Relaxed structures from a DFT study of interstitial N in As2Se3 (P21/c)

They can include metastable forms and reference structures, such as a clean host or a free molecule. Learned potentials proposed many of the starting structures, and made any amorphous part.

A periodic cell (As24NSe36, charge -3), relaxed in r2SCAN+rVV10:
61
Lattice="0 9.9959 0 0.1042 0 12.0943 12.9675 0 0.0064" pbc="T T T"
As 8.155 6.917 0.116
As 4.021 7.001 0.093
As 12.479 5.648 0.964
Se 12.927 8.137 1.148
Se 8.775 8.938 1.237
Se 4.563 9.073 1.181
Se 2.05 2.087 1.403
Se 10.6 2.081 1.465
Se 6.229 2.251 1.456
Se 2.739 6 1.819
Se 6.568 6.085 1.83
Se 10.173 5.746 1.931
N 0.196 5.01 2.461
As 1.644 7.981 2.805
As 10.251 7.921 2.9
As 6.058 8.196 2.869
As 0.34 3.35 3.036
As 4.797 3.188 3.198
As 9.224 3.034 3.262
Se 4.215 1.023 4.099
Se 8.546 0.904 4.223
Se 0.124 0.587 4.46
Se 0.426 6.852 4.589
Se 4.623 7.177 4.581
Se 8.769 7.099 4.666
Se 10.839 3.666 4.918
Se 1.965 3.909 4.856
Se 6.424 3.909 4.854
As 2.553 1.785 5.733
As 11.514 1.514 5.907
As 7.043 1.84 5.9
As 10.34 8.203 6.191
As 1.597 8.278 6.194
As 6.043 8.348 6.219
Se 10.855 6.139 7.266
Se 2.421 6.245 7.254
Se 6.683 6.316 7.288
Se 4.132 2.998 7.393
Se 8.499 3.021 7.493
Se 12.802 2.827 7.572
Se 8.856 9.225 7.844
Se 13.007 8.982 7.916
Se 4.478 9.201 7.887
As 3.929 7.079 8.917
As 8.333 7.161 8.949
As 2.816 1.958 9.109
As 12.373 6.92 9.079
As 7.017 2.096 9.21
As 11.418 1.78 9.277
Se 2.156 4.035 10.123
Se 10.892 3.956 10.224
Se 6.468 4.22 10.211
Se 10.97 7.944 10.617
Se 2.478 7.996 10.642
Se 6.884 8.222 10.594
Se 4.418 1.254 10.808
Se 13.002 0.951 10.913
Se 8.543 1.248 10.911
As 0.739 3.039 11.856
As 4.878 3.339 11.886
As 9.307 3.282 11.92

A periodic cell (As24NSe36, charge -1), relaxed in r2SCAN+rVV10:
61
Lattice="0 9.9959 0 0.1042 0 12.0943 12.9675 0 0.0064" pbc="T T T"
As 12.399 6.781 0.022
As 7.814 6.704 0.121
As 3.938 6.894 0.093
Se 0.082 8.8 1.121
Se 8.562 8.732 1.196
Se 4.16 8.87 1.407
Se 10.673 1.93 1.517
Se 2.029 2.022 1.456
Se 6.321 2 1.487
Se 10.856 5.908 1.731
Se 2.122 5.828 1.829
Se 6.406 5.888 1.962
As 10.303 8.045 2.722
As 1.605 7.905 2.817
As 5.855 8.025 2.928
As 4.923 3.021 3.199
As 9.315 3.041 3.208
As 0.644 3.088 3.169
Se 4.301 0.914 4.215
Se 8.727 0.924 4.222
Se 0.091 0.953 4.199
Se 0.122 7.065 4.65
Se 9.105 7.091 4.636
Se 4.508 6.983 4.661
Se 2.209 3.848 4.848
Se 10.941 3.85 4.817
Se 6.506 3.774 4.877
As 7.109 1.686 5.88
As 2.787 1.787 5.926
As 11.554 1.82 5.92
As 1.663 8.278 6.103
As 10.489 8.443 6.131
As 5.994 8.173 6.205
Se 2.285 6.243 7.215
N 11.155 7.01 7.164
Se 6.528 6.124 7.276
Se 8.503 2.803 7.544
Se 4.231 2.973 7.521
Se 12.902 3.078 7.544
Se 10.003 5.608 7.463
Se 8.792 8.991 7.869
Se 4.487 9.098 7.891
Se 0.29 9.231 7.88
As 12.348 7.108 8.602
As 8.312 6.836 8.806
As 3.9 6.973 8.867
As 7.111 1.835 9.301
As 2.829 1.966 9.252
As 11.512 1.995 9.251
Se 6.577 4 10.234
Se 2.273 4.098 10.242
Se 10.851 4.045 10.353
Se 11.067 8.019 10.522
Se 2.505 7.986 10.603
Se 8.72 1.086 10.934
Se 0.104 1.196 10.906
Se 4.372 1.159 10.94
Se 6.346 7.871 10.853
As 9.364 3.136 12.018
As 5.037 3.222 11.965
As 0.744 3.261 11.955

A periodic cell (As24NSe36, charge -2, atomic moments summing to 0.7 μB), relaxed in r2SCAN+rVV10:
61
Lattice="0 9.9959 0 0.1042 0 12.0943 12.9675 0 0.0064" pbc="T T T"
As 8.16 6.864 0.125
As 3.993 6.978 0.115
As 12.595 5.827 0.828
Se 0.011 8.266 1.15
Se 8.829 8.875 1.232
Se 4.543 9.034 1.198
Se 1.934 2.109 1.438
Se 10.578 2.026 1.474
Se 6.222 2.22 1.453
Se 6.574 6.033 1.841
Se 2.661 6.022 1.928
Se 10.409 5.685 1.963
N 0.521 5.146 2.296
As 10.303 7.892 2.908
As 1.666 8.092 2.864
As 6.075 8.153 2.872
As 0.427 3.423 2.984
As 4.81 3.18 3.196
As 9.203 3.017 3.251
Se 4.192 1.034 4.107
Se 8.496 0.904 4.198
Se 0.086 0.707 4.345
Se 0.415 6.959 4.611
Se 8.803 7.033 4.638
Se 4.637 7.167 4.593
Se 2.002 3.955 4.81
Se 10.785 3.658 4.926
Se 6.405 3.889 4.878
As 2.536 1.813 5.734
As 11.479 1.517 5.883
As 7.014 1.808 5.907
As 10.333 8.181 6.194
As 1.619 8.316 6.236
As 6.058 8.331 6.229
Se 10.867 6.114 7.259
Se 2.413 6.268 7.257
Se 6.704 6.295 7.285
Se 4.066 3.005 7.42
Se 12.769 2.837 7.549
Se 8.467 2.985 7.504
Se 8.837 9.187 7.843
Se 13.003 9.008 7.925
Se 4.506 9.169 7.918
As 3.942 7.043 8.929
As 8.358 7.111 8.949
As 2.74 1.956 9.136
As 12.377 6.921 9.058
As 11.367 1.782 9.237
As 7.01 2.046 9.226
Se 2.07 4.04 10.14
Se 10.858 3.948 10.219
Se 6.469 4.189 10.2
Se 10.99 7.924 10.625
Se 6.886 8.133 10.627
Se 2.495 7.987 10.658
Se 12.942 0.975 10.906
Se 8.537 1.21 10.924
Se 4.326 1.269 10.858
As 0.625 3.063 11.841
As 9.292 3.242 11.934
As 4.902 3.349 11.889

A periodic cell (As24NSe36, charge -1), relaxed in r2SCAN+rVV10:
61
Lattice="0 9.9959 0 0.1042 0 12.0943 12.9675 0 0.0064" pbc="T T T"
As 3.783 6.746 0.061
As 8.211 6.726 0.148
As 12.469 6.732 0.165
Se 4.43 8.78 1.107
Se 0.179 8.777 1.171
Se 8.815 8.79 1.207
Se 1.893 1.981 1.441
Se 10.524 2.032 1.443
Se 6.224 2.038 1.465
Se 2.239 5.817 1.711
Se 6.595 5.886 1.751
Se 10.964 5.907 1.904
As 1.801 7.92 2.814
As 5.887 7.92 2.878
As 10.348 8.016 2.928
As 9.154 3.122 3.136
As 0.475 2.99 3.155
As 4.783 3.058 3.159
Se 4.264 0.925 4.179
Se 12.824 0.873 4.154
Se 8.538 1.037 4.158
Se 4.446 6.868 4.414
Se 0.329 6.977 4.532
Se 8.916 6.983 4.615
Se 2.023 3.773 4.841
Se 10.745 3.83 4.827
Se 6.304 3.956 4.808
As 2.711 1.716 5.873
As 11.304 1.73 5.863
As 7.069 1.949 5.862
As 1.765 8.184 6.123
As 6.124 8.463 6.272
As 10.279 8.022 6.449
Se 11.241 5.98 7.228
Se 2.41 6.147 7.198
Se 6.646 6.314 7.166
Se 12.782 2.847 7.488
Se 4.087 2.967 7.484
Se 8.434 3.17 7.496
Se 7.986 9.635 7.544
N 9.128 8.208 7.918
Se 0.237 9.015 7.858
Se 4.391 9.165 7.893
As 8.377 6.726 8.835
As 12.703 6.901 8.924
As 3.944 7.019 8.873
As 2.741 1.924 9.229
As 11.367 1.881 9.217
As 7.019 2.067 9.186
Se 2.122 4.045 10.206
Se 10.804 4.019 10.194
Se 6.47 4.168 10.284
Se 7.064 7.927 10.5
Se 11.196 7.886 10.588
Se 2.479 7.988 10.568
Se 8.561 1.18 10.844
Se 12.923 1.11 10.903
Se 4.355 1.201 10.882
As 0.599 3.186 11.912
As 9.253 3.218 11.894
As 4.944 3.264 11.943

A periodic cell (As24NSe36, charge -3), relaxed in r2SCAN+rVV10:
61
Lattice="0 9.9959 0 0.1042 0 12.0943 12.9675 0 0.0064" pbc="T T T"
As 8.216 6.821 0.145
As 4.013 6.893 0.153
As 12.349 5.889 0.536
Se 0.094 8.226 1.075
Se 4.614 8.999 1.133
Se 8.83 8.887 1.186
N 0.364 4.54 1.32
Se 1.775 1.922 1.497
Se 10.582 1.992 1.503
Se 6.228 2.139 1.454
Se 6.644 6.045 1.883
Se 2.873 6.019 2.045
Se 10.496 5.769 2.111
As 1.681 8.005 2.835
As 0.353 3.33 2.908
As 10.325 8.023 2.896
As 6.104 8.185 2.867
As 9.163 2.986 3.247
As 4.791 3.107 3.173
Se 4.211 0.993 4.165
Se 12.941 0.791 4.317
Se 8.483 0.898 4.256
Se 0.33 6.897 4.526
Se 4.661 7.194 4.584
Se 8.825 7.156 4.628
Se 2.047 3.974 4.719
Se 6.38 3.905 4.834
Se 10.716 3.721 4.917
As 2.566 1.89 5.767
As 11.46 1.622 5.92
As 6.975 1.862 5.936
As 1.613 8.202 6.169
As 10.358 8.275 6.19
As 6.032 8.371 6.255
Se 2.374 6.173 7.237
Se 10.919 6.184 7.205
Se 6.724 6.318 7.237
Se 4.063 2.997 7.429
Se 12.795 2.925 7.542
Se 8.433 3.042 7.526
Se 0.12 9.019 7.848
Se 4.43 9.138 7.934
Se 8.856 9.216 7.858
As 3.914 6.98 8.903
As 8.404 7.1 8.913
As 12.363 6.961 9.048
As 2.637 2.061 9.226
As 7 2.065 9.248
As 11.503 1.714 9.273
Se 6.426 4.177 10.249
Se 10.889 3.931 10.263
Se 2.256 4.182 10.27
Se 10.886 7.922 10.561
Se 6.928 8.048 10.614
Se 13.055 0.808 10.722
Se 2.495 7.89 10.671
Se 4.292 1.236 10.852
Se 8.546 1.212 10.908
As 9.327 3.236 11.943
As 4.859 3.29 11.926
As 0.615 3.22 11.984

A periodic cell (As24NSe36, charge -3), relaxed in r2SCAN+rVV10:
61
Lattice="0 9.9959 0 0.1042 0 12.0943 12.9675 0 0.0064" pbc="T T T"
As 8.266 6.815 0.019
As 12.326 6.67 0.153
As 3.601 7.204 0.425
Se 0.033 8.663 1.223
Se 4.965 9.108 1.156
Se 8.719 8.79 1.307
Se 1.971 1.976 1.504
Se 10.634 1.999 1.483
Se 6.307 2.254 1.461
Se 1.583 5.363 1.74
Se 6.677 5.813 1.704
Se 10.776 5.791 1.857
As 1.989 7.632 2.373
As 6.169 7.879 2.799
As 10.342 7.89 2.921
As 9.257 3.033 3.219
As 0.581 3.1 3.2
As 4.885 3.182 3.197
Se 4.334 6.619 3.964
Se 4.269 1.028 4.124
Se 0.085 0.823 4.23
Se 8.608 0.902 4.185
Se 8.959 6.919 4.652
Se 0.556 7.037 4.783
Se 10.829 3.738 4.905
Se 6.479 3.849 4.888
Se 2.085 3.869 4.94
N 3.932 7.966 5.234
As 11.515 1.623 5.881
As 2.779 1.774 5.903
As 7.094 1.762 5.902
As 2.139 8.173 6.096
As 5.498 8.443 6.135
As 10.454 8.172 6.204
Se 6.264 6.298 7.154
Se 10.936 6.169 7.378
Se 12.848 2.866 7.533
Se 4.194 3 7.512
Se 8.513 2.962 7.516
Se 2.324 6.279 7.567
Se 8.734 9.094 7.721
Se 12.821 9.277 7.966
Se 4.5 9.291 8.165
As 8.009 7.008 8.675
As 12.44 7.209 8.998
As 11.518 1.718 9.226
As 2.785 1.982 9.234
As 3.909 7.135 9.178
As 7.09 1.996 9.259
Se 10.918 3.957 10.224
Se 6.538 4.15 10.215
Se 2.171 4.083 10.267
Se 6.887 8.056 10.596
Se 10.869 7.964 10.748
Se 2.435 8.217 10.767
Se 0.146 1.069 10.898
Se 8.622 1.194 10.948
Se 4.368 1.295 10.952
As 9.39 3.253 11.931
As 4.963 3.407 11.938
As 0.661 3.166 11.964

A periodic cell (As48NSe72, charge -1), relaxed in r2SCAN+rVV10:
121
Lattice="0.1042 9.9959 12.0943 -0.1042 9.9959 -12.0943 -12.9675 9.9959 -0.0064" pbc="T T T"
Se -2.51 12.056 -10.615
Se -6.396 15.958 -10.296
As -11.362 18.069 -9.25
As -3.89 13.14 -8.917
Se -0.233 10.926 -7.876
Se -4.493 11.055 -7.878
Se -8.39 17.114 -7.571
Se -12.743 17.061 -7.518
Se -6.693 13.966 -7.289
Se -2.292 13.884 -7.249
As -1.747 11.815 -6.167
As -5.97 11.971 -6.177
As -10.358 21.746 -6.167
As -7.007 18.332 -5.951
As -11.335 18.292 -5.93
As -2.823 8.074 -5.634
Se -1.806 6.04 -4.878
Se -10.646 16.236 -4.906
Se -6.387 16.282 -4.874
Se -2.106 16.226 -4.84
Se -8.969 13.044 -4.587
Se -0.318 13.017 -4.562
Se -4.617 13.239 -4.563
Se -8.962 22.966 -4.558
Se -5.122 9.637 -4.437
N -3.963 8.201 -4.152
Se -12.818 19.098 -4.182
Se -8.526 19.17 -4.227
Se -4.211 19.155 -4.197
As -4.695 6.69 -3.276
As -0.357 6.961 -3.168
As -0.513 16.991 -3.18
As -9.094 17.051 -3.226
As -4.819 17.051 -3.182
As -6.046 12.174 -2.861
As -10.309 12.009 -2.828
As -1.742 12.014 -2.848
As -6.033 21.941 -2.825
As -10.373 21.965 -2.832
Se -2.261 4.053 -1.878
Se -10.952 14.115 -1.839
Se -2.318 14.125 -1.826
Se -6.595 14.269 -1.756
Se -10.979 24.085 -1.846
Se -5.974 7.887 -1.596
Se -1.878 7.932 -1.52
Se -10.528 18.051 -1.516
Se -1.925 17.996 -1.445
Se -6.212 18.067 -1.445
Se -0.084 1.175 -1.161
Se -0.184 11.193 -1.179
Se -8.664 11.281 -1.208
Se -4.502 11.254 -1.23
Se -8.797 21.192 -1.163
Se -4.45 21.185 -1.152
As -3.777 3.266 -0.15
As -12.45 13.238 -0.117
As -8.114 13.33 -0.089
As -3.85 13.272 -0.113
As -12.482 23.232 -0.122
As -8.134 23.251 -0.133
As -4.684 6.736 0.122
As -0.433 6.785 0.134
As -9.164 16.773 0.082
As -9.168 26.774 0.122
As -4.854 16.813 0.19
As -0.557 16.761 0.177
Se -8.472 8.847 1.118
Se -4.083 8.823 1.132
Se -12.77 18.814 1.198
Se -8.566 18.794 1.193
Se -12.874 28.807 1.209
Se -4.225 18.838 1.31
Se -11.049 12.009 1.485
Se -2.455 12.027 1.479
Se -6.737 12.06 1.497
Se -11.067 22.012 1.469
Se -6.734 22.048 1.478
Se -10.734 15.846 1.723
Se -6.395 15.91 1.836
Se -1.942 5.933 1.874
Se -2.054 15.936 1.924
Se -10.638 25.943 1.875
As -6.874 8.092 2.77
As -2.526 8.065 2.839
As -11.142 17.931 2.856
As -7.123 17.932 2.979
As -2.661 18.031 2.977
As -12.467 13.029 3.206
As -3.845 13.026 3.226
As -8.156 13.069 3.23
As -12.489 22.998 3.197
As -8.155 23.065 3.186
Se -8.74 10.928 4.197
Se -4.437 10.9 4.199
Se -0.087 10.873 4.192
Se -8.685 20.95 4.217
Se -8.584 16.88 4.504
Se -3.985 7.078 4.556
Se -12.635 16.997 4.574
Se -4.072 16.978 4.674
Se -10.89 13.808 4.875
Se -6.585 13.808 4.914
Se -2.239 13.77 4.885
Se -10.921 23.801 4.862
As -5.939 11.736 5.934
As -1.589 11.707 5.927
As -10.232 21.762 5.919
As -2.599 8.284 6.179
As -11.215 18.208 6.171
As -6.888 18.469 6.337
Se -6.367 16.31 7.194
Se -10.635 16.174 7.286
Se -4.52 12.935 7.529
Se -0.16 12.893 7.526
Se -12.757 19.088 7.897
Se -8.62 19.199 7.949
As -9.064 17.05 8.919
As -1.569 11.91 9.267
Se -6.526 14.075 10.232
Se -10.51 17.989 10.66

A periodic cell (As48NSe72, charge -3), relaxed in r2SCAN+rVV10:
121
Lattice="0.1042 9.9959 12.0943 -0.1042 9.9959 -12.0943 -12.9675 9.9959 -0.0064" pbc="T T T"
Se -2.451 11.996 -10.654
Se -6.607 15.937 -10.271
As -11.458 17.902 -9.168
As -3.828 12.923 -8.835
Se -4.47 10.787 -7.865
Se -12.928 20.539 -7.563
Se -12.825 16.786 -7.469
Se -8.525 16.997 -7.465
Se -4.354 17.083 -7.384
Se -2.227 13.582 -7.169
Se -6.577 13.774 -7.23
As -10.63 21.748 -6.29
As -5.965 11.704 -6.172
As -1.565 11.463 -6.116
As -2.696 8.11 -5.89
As -11.562 18.187 -5.86
As -7.146 18.268 -5.886
Se -2.105 16.154 -4.934
Se -2.209 6.08 -4.751
Se -10.798 16.142 -4.786
Se -6.471 16.214 -4.838
Se -8.861 12.917 -4.66
Se -4.574 12.951 -4.579
Se -9.044 22.963 -4.578
Se -0.289 12.851 -4.486
Se -4.271 9.121 -4.304
Se -8.677 19.092 -4.188
Se -0.092 8.955 -4.115
Se -4.226 19.068 -4.136
As -0.498 16.882 -3.278
As -4.844 16.934 -3.205
As -9.221 16.968 -3.167
As -4.78 7.082 -3.141
As -0.763 6.924 -2.908
As -10.248 11.866 -2.944
As -6.032 11.978 -2.858
As -10.372 21.926 -2.876
As -6.095 21.982 -2.852
As -1.702 11.82 -2.778
Se -10.883 13.967 -1.99
Se -2.247 3.946 -1.875
Se -2.251 13.982 -1.822
Se -6.63 14.082 -1.842
Se -11.012 24.006 -1.816
Se -6.287 8.102 -1.502
Se -1.881 17.879 -1.517
Se -6.154 18 -1.459
Se -2.198 7.984 -1.425
Se -10.574 17.902 -1.381
Se -8.681 11.123 -1.256
Se -4.497 11.162 -1.168
Se -4.529 21.148 -1.177
Se -8.765 21.187 -1.188
Se -0.191 11.038 -1.044
As -12.349 13.026 -0.262
As -3.789 3.196 -0.157
As -8.215 13.194 -0.157
As -3.824 13.208 -0.129
As -12.475 23.123 -0.085
As -8.145 23.249 -0.145
As -4.896 6.828 0.12
As -4.758 16.743 0.122
As -0.477 16.691 0.109
As -8.92 16.86 0.113
As -9.206 26.757 0.138
As -0.555 5.61 0.965
Se -0.055 8.083 1.143
Se -8.224 18.925 1.145
Se -8.69 8.819 1.233
Se -4.058 18.771 1.189
Se -12.868 28.732 1.215
Se -4.353 8.856 1.257
Se -10.996 12.006 1.387
Se -6.816 12.03 1.487
Se -2.476 11.963 1.503
Se -11.032 21.914 1.491
Se -6.681 22.096 1.454
Se -2.009 15.802 1.805
Se -6.261 15.898 1.839
Se -10.717 25.829 1.842
Se -10.2 15.912 1.86
Se -2.853 5.696 1.969
N -12.81 14.934 2.427
As -11.273 17.953 2.735
As -2.812 7.886 2.88
As -7.066 8.032 2.862
As -2.543 17.899 2.884
As -6.793 18.025 2.865
As -12.673 13.289 3.041
As -8.272 13.003 3.213
As -3.857 13.008 3.221
As -12.45 22.92 3.2
As -8.074 23.053 3.202
Se -8.654 20.894 4.123
Se -0.089 10.805 4.184
Se -8.85 10.884 4.196
Se -4.494 10.903 4.212
Se -8.292 17.033 4.524
Se -12.521 16.949 4.558
Se -3.995 16.883 4.56
Se -10.999 13.859 4.822
Se -2.251 13.731 4.884
Se -6.676 13.801 4.877
Se -10.911 23.72 4.887
As -1.61 11.655 5.89
As -6.017 11.758 5.928
As -10.153 21.666 5.869
As -11.185 18.201 6.148
As -2.698 8.236 6.175
As -6.885 18.208 6.176
Se -10.511 16.15 7.204
Se -6.273 16.189 7.267
Se -0.2 12.844 7.493
Se -4.561 12.945 7.508
Se -12.759 19.008 7.842
Se -8.431 19.075 7.879
As -8.994 16.959 8.904
As -1.594 11.811 9.212
Se -6.522 14.114 10.245
Se -10.485 17.954 10.59
Se 0.033 10.983 10.791

A periodic cell (As48NSe72, charge -1), relaxed in r2SCAN+rVV10:
121
Lattice="0.1042 9.9959 12.0943 -0.1042 9.9959 -12.0943 -12.9675 9.9959 -0.0064" pbc="T T T"
Se -2.502 12.058 -10.611
Se -6.403 15.951 -10.297
As -11.358 18.065 -9.242
As -3.894 13.138 -8.921
Se -0.224 10.934 -7.872
Se -4.492 11.057 -7.871
Se -8.39 17.104 -7.574
Se -12.753 17.055 -7.515
Se -6.699 13.972 -7.28
Se -2.309 13.889 -7.245
As -1.75 11.819 -6.174
As -5.972 11.975 -6.178
As -10.353 21.764 -6.172
As -11.341 18.284 -5.928
As -7.007 18.314 -5.944
As -2.831 8.07 -5.631
Se -1.811 6.037 -4.875
Se -10.639 16.229 -4.916
Se -6.373 16.263 -4.88
Se -2.086 16.209 -4.843
Se -8.964 13.049 -4.591
Se -0.32 13.009 -4.564
Se -4.615 13.237 -4.561
Se -8.959 22.98 -4.557
Se -5.129 9.642 -4.445
N -3.972 8.205 -4.154
Se -12.836 19.091 -4.189
Se -4.205 19.133 -4.189
Se -8.543 19.154 -4.239
As -4.704 6.695 -3.274
As -0.36 6.954 -3.168
As -9.097 17.036 -3.227
As -4.821 17.031 -3.175
As -0.512 16.988 -3.17
As -1.74 12.007 -2.85
As -6.046 12.167 -2.867
As -10.304 12.01 -2.835
As -10.369 21.969 -2.837
As -6.023 21.953 -2.832
Se -2.253 4.054 -1.871
Se -10.933 14.115 -1.835
Se -2.309 14.115 -1.821
Se -6.596 14.257 -1.759
Se -10.964 24.085 -1.84
Se -5.99 7.891 -1.59
Se -1.867 7.925 -1.511
Se -10.529 18.038 -1.523
Se -1.92 18.005 -1.436
Se -6.215 18.061 -1.446
Se -0.091 1.171 -1.16
Se -4.518 11.245 -1.224
Se -0.189 11.194 -1.172
Se -8.681 11.271 -1.2
Se -8.804 21.196 -1.156
Se -4.46 21.185 -1.146
As -3.774 3.262 -0.148
As -12.447 13.236 -0.127
As -8.116 13.32 -0.094
As -3.851 13.264 -0.119
As -12.478 23.236 -0.126
As -8.135 23.257 -0.133
As -4.695 6.73 0.12
As -0.438 6.777 0.137
As -9.162 16.78 0.091
As -9.165 26.773 0.121
As -4.852 16.807 0.187
As -0.553 16.766 0.186
Se -8.456 8.84 1.112
Se -4.076 8.816 1.122
Se -12.762 18.809 1.189
Se -8.558 18.799 1.2
Se -12.861 28.815 1.212
Se -4.221 18.832 1.305
Se -11.051 12.008 1.481
Se -2.453 12.027 1.477
Se -6.738 12.061 1.5
Se -11.069 22.017 1.47
Se -6.734 22.051 1.478
Se -10.724 15.855 1.733
Se -6.395 15.905 1.828
Se -1.952 5.933 1.869
Se -2.059 15.941 1.92
Se -10.645 25.94 1.869
As -6.873 8.086 2.776
As -2.534 8.063 2.841
As -11.156 17.94 2.861
As -7.12 17.917 2.982
As -2.666 18.028 2.984
As -12.46 13.035 3.201
As -3.84 13.041 3.217
As -8.153 13.084 3.224
As -12.487 23.012 3.192
As -8.149 23.071 3.186
Se -8.733 10.947 4.198
Se -4.426 10.919 4.2
Se -0.082 10.89 4.189
Se -8.675 20.957 4.225
Se -8.571 16.848 4.496
Se -3.981 7.068 4.555
Se -12.634 16.983 4.573
Se -4.077 16.972 4.667
Se -10.897 13.822 4.877
Se -6.595 13.836 4.913
Se -2.244 13.785 4.884
Se -10.928 23.812 4.863
As -1.589 11.721 5.917
As -5.932 11.766 5.927
As -10.231 21.772 5.912
As -2.592 8.265 6.186
As -11.224 18.204 6.177
As -6.893 18.469 6.34
Se -6.367 16.306 7.191
Se -10.629 16.171 7.281
Se -0.161 12.899 7.526
Se -4.528 12.986 7.531
Se -12.769 19.086 7.894
Se -8.627 19.191 7.952
As -9.071 17.044 8.925
As -1.567 11.914 9.263
Se -6.514 14.081 10.241
Se -10.506 17.999 10.661

A periodic cell (As24NSe36, charge -1), relaxed in r2SCAN+rVV10:
61
Lattice="0 9.9959 0 0.1042 0 12.0943 12.9675 0 0.0064" pbc="T T T"
As 3.566 6.569 0.141
As 8.119 6.808 0.126
As 12.471 6.754 0.113
Se 0.223 8.768 1.145
Se 8.843 8.828 1.196
N 3.578 7.882 1.421
Se 4.837 9.209 1.373
Se 1.885 1.952 1.492
Se 10.522 2.053 1.488
Se 6.289 2.182 1.51
Se 1.916 5.635 1.73
Se 10.938 5.881 1.819
Se 6.574 6.041 1.848
As 2.037 7.91 2.616
As 10.439 7.983 2.866
As 6.363 8.162 2.982
As 0.469 2.973 3.21
As 4.781 3.082 3.221
As 9.159 3.097 3.226
Se 4.208 0.948 4.232
Se 12.861 0.851 4.219
Se 8.53 0.973 4.198
Se 4.742 7.171 4.522
Se 0.124 6.937 4.599
Se 9.034 6.954 4.577
Se 2.006 3.795 4.881
Se 10.746 3.793 4.909
Se 6.336 3.856 4.907
As 11.357 1.709 5.931
As 2.712 1.762 5.949
As 7.019 1.793 5.927
As 1.526 8.171 6.045
As 10.446 8.148 6.189
As 6.055 8.297 6.251
Se 2.313 6.183 7.158
Se 6.716 6.228 7.243
Se 10.865 6.12 7.357
Se 12.764 2.921 7.543
Se 8.428 2.987 7.543
Se 4.101 2.975 7.565
Se 0.092 9.07 7.856
Se 4.464 9.092 7.909
Se 8.863 9.115 7.873
As 3.856 6.948 8.845
As 8.266 7.039 8.933
As 12.513 6.978 8.921
As 2.718 1.902 9.27
As 11.348 1.925 9.256
As 7.031 1.951 9.26
Se 2.082 4.014 10.242
Se 6.408 4.079 10.231
Se 10.801 4.066 10.246
Se 2.44 7.929 10.537
Se 6.79 8.019 10.648
Se 11.119 7.995 10.633
Se 12.883 1.102 10.932
Se 8.593 1.201 10.948
Se 4.284 1.13 10.953
As 0.58 3.155 11.963
As 4.91 3.229 11.952
As 9.253 3.275 11.95

A periodic cell (As24NSe36, charge -1), relaxed in r2SCAN+rVV10:
61
Lattice="0 9.9959 0 0.1042 0 12.0943 12.9675 0 0.0064" pbc="T T T"
As 8.15 6.843 0.13
As 12.718 6.774 0.426
Se 4.329 8.671 1.218
Se 8.714 8.856 1.254
Se 12.622 9.02 1.261
Se 1.929 1.905 1.455
Se 6.3 1.993 1.465
Se 10.574 2.112 1.469
Se 2.58 5.477 1.549
N 1.257 6.732 1.633
Se 6.606 5.909 1.839
Se 10.859 5.905 1.899
As 1.359 8.175 2.791
As 5.97 7.992 2.873
As 10.283 8.004 2.915
As 0.565 3.023 3.151
As 4.869 3.003 3.165
As 9.197 3.124 3.205
Se 4.287 0.887 4.171
Se 12.887 0.949 4.21
Se 8.612 0.989 4.191
Se 4.57 6.988 4.603
Se 8.822 6.985 4.613
Se 0.133 7.07 4.642
Se 2.129 3.8 4.823
Se 6.368 3.829 4.871
Se 10.791 3.864 4.867
As 2.75 1.732 5.872
As 7.077 1.783 5.903
As 11.396 1.815 5.936
As 6.005 8.18 6.201
As 10.268 8.23 6.159
As 1.549 8.273 6.198
Se 2.208 6.206 7.216
Se 6.711 6.172 7.291
Se 10.857 6.223 7.304
Se 4.152 2.914 7.494
Se 8.466 3.007 7.513
Se 12.819 3.02 7.523
Se 8.73 9.184 7.814
Se 4.441 9.038 7.877
Se 0.09 9.163 7.912
As 3.864 6.895 8.815
As 8.313 7.094 8.923
As 12.364 7.109 9.034
As 2.768 1.852 9.216
As 7.102 1.96 9.246
As 11.409 2.01 9.246
Se 2.255 3.993 10.188
Se 6.443 4.067 10.226
Se 10.864 4.145 10.254
Se 6.846 8.068 10.627
Se 10.957 8.144 10.59
Se 2.558 7.808 10.664
Se 4.347 1.097 10.903
Se 8.688 1.242 10.922
Se 12.943 1.187 10.907
As 0.737 3.224 11.93
As 4.969 3.163 11.944
As 9.305 3.328 11.934
As 4.185 6.647 12.075

A periodic cell (As24NSe36, charge -1), relaxed in HSE06:
61
Lattice="0 9.9959 0 0.1042 0 12.0943 12.9675 0 0.0064" pbc="T T T"
As 3.776 6.739 0.057
As 8.212 6.729 0.159
As 12.462 6.736 0.173
Se 4.416 8.761 1.098
Se 0.18 8.759 1.188
Se 8.815 8.78 1.214
Se 1.88 1.998 1.447
Se 10.507 2.051 1.449
Se 6.209 2.077 1.471
Se 2.243 5.854 1.714
Se 6.577 5.914 1.738
Se 10.955 5.937 1.903
As 1.801 7.934 2.813
As 5.851 7.916 2.877
As 10.342 8.021 2.923
As 9.155 3.13 3.147
As 0.487 3.006 3.161
As 4.789 3.082 3.17
Se 12.833 0.912 4.16
Se 4.279 0.96 4.183
Se 8.548 1.062 4.181
Se 4.429 6.849 4.403
Se 0.353 6.998 4.527
Se 8.935 6.995 4.613
Se 2.037 3.768 4.838
Se 10.752 3.825 4.814
Se 6.309 3.948 4.821
As 2.72 1.726 5.861
As 11.313 1.752 5.852
As 7.063 1.945 5.865
As 1.763 8.171 6.136
As 6.118 8.463 6.28
As 10.273 8.02 6.446
Se 6.657 6.327 7.148
Se 11.24 5.991 7.23
Se 2.403 6.152 7.207
Se 12.769 2.836 7.487
Se 4.076 2.937 7.488
Se 8.407 3.159 7.499
Se 7.983 9.614 7.544
N 9.116 8.196 7.898
Se 0.248 8.979 7.87
Se 4.388 9.154 7.882
As 8.367 6.72 8.811
As 12.702 6.886 8.929
As 3.935 7.023 8.854
As 2.751 1.907 9.235
As 11.374 1.871 9.217
As 7.027 2.072 9.196
Se 2.12 4.005 10.217
Se 10.802 3.983 10.195
Se 6.476 4.151 10.286
Se 7.101 7.898 10.495
Se 11.212 7.871 10.586
Se 2.488 7.954 10.559
Se 8.557 1.188 10.846
Se 12.93 1.123 10.895
Se 4.37 1.213 10.873
As 0.6 3.176 11.913
As 9.252 3.213 11.89
As 4.945 3.266 11.939
